Relaxed structures: TiNi6Al

In TiNi6Al, every Ti atom was replaced by Si, Mn, Co or Hf. Each began in the structure of TiNi6Al, and the atoms and the lattice relaxed within its symmetry.

CoNi6Al (P4/mmm), spin-polarized, relaxed in PBE (VASP):
{"group": "P4/mmm", "cell": {"a": 3.539, "c": 7.111}, "sites": [["Al", "1a", 0, 0, 0], ["Co", "1b", 0, 0, 0.5], ["Ni", "1c", 0.5, 0.5, 0], ["Ni", "1d", 0.5, 0.5, 0.5], ["Ni", "4i", 0, 0.5, 0.2556]]}

CoNi6Al (P4/mmm), held on the lattice of TiNi6Al, spin-polarized, relaxed in PBE (VASP):
{"group": "P4/mmm", "cell": {"a": 3.601, "c": 7.115}, "sites": [["Al", "1a", 0, 0, 0], ["Co", "1b", 0, 0, 0.5], ["Ni", "1c", 0.5, 0.5, 0], ["Ni", "1d", 0.5, 0.5, 0.5], ["Ni", "4i", 0, 0.5, 0.256]]}
